Relaxed structures: Zr2AlC

One point defect at a time was put into Zr2AlC: C vacancy; Al vacancy; Zr-on-Al antisite. The perfect cell has 32 atoms. Its lattice was held, and the atoms relaxed.

A neutral C vacancy in Zr2AlC (P63/mmc), 32-atom cell, relaxed in r2SCAN (VASP):
{"group": "P-3m1", "cell": {"a": 6.637, "c": 14.591}, "sites": [["Al", "2d", "1/3", "2/3", 0.2506], ["Al", "6i", 0.1616, 0.3232, 0.7502], ["C", "1b", 0, 0, 0.5], ["C", "3e", 0, 0.5, 0], ["C", "3f", 0, 0.5, 0.5], ["Zr", "2d", "1/3", "2/3", 0.5874], ["Zr", "2d", "1/3", "2/3", 0.9126], ["Zr", "6i", 0.1666, 0.3332, 0.4132], ["Zr", "6i", 0.1723, 0.3445, 0.0886]]}

A neutral Zr-on-Al antisite in Zr2AlC (P63/mmc), 32-atom cell, relaxed in r2SCAN (VASP):
{"group": "P-6m2", "cell": {"a": 6.637, "c": 14.591}, "sites": [["Al", "1c", "1/3", "2/3", 0], ["Al", "3j", 0.3349, 0.1674, 0], ["Al", "3k", 0.1537, 0.3075, 0.5], ["C", "2g", 0, 0, 0.2461], ["C", "6n", 0.0007, 0.5004, 0.2474], ["Zr", "1f", "2/3", "1/3", 0.5], ["Zr", "2h", "1/3", "2/3", 0.3402], ["Zr", "2i", "2/3", "1/3", 0.1606], ["Zr", "6n", 0.1675, 0.3351, 0.1614], ["Zr", "6n", 0.3316, 0.1658, 0.3338]]}
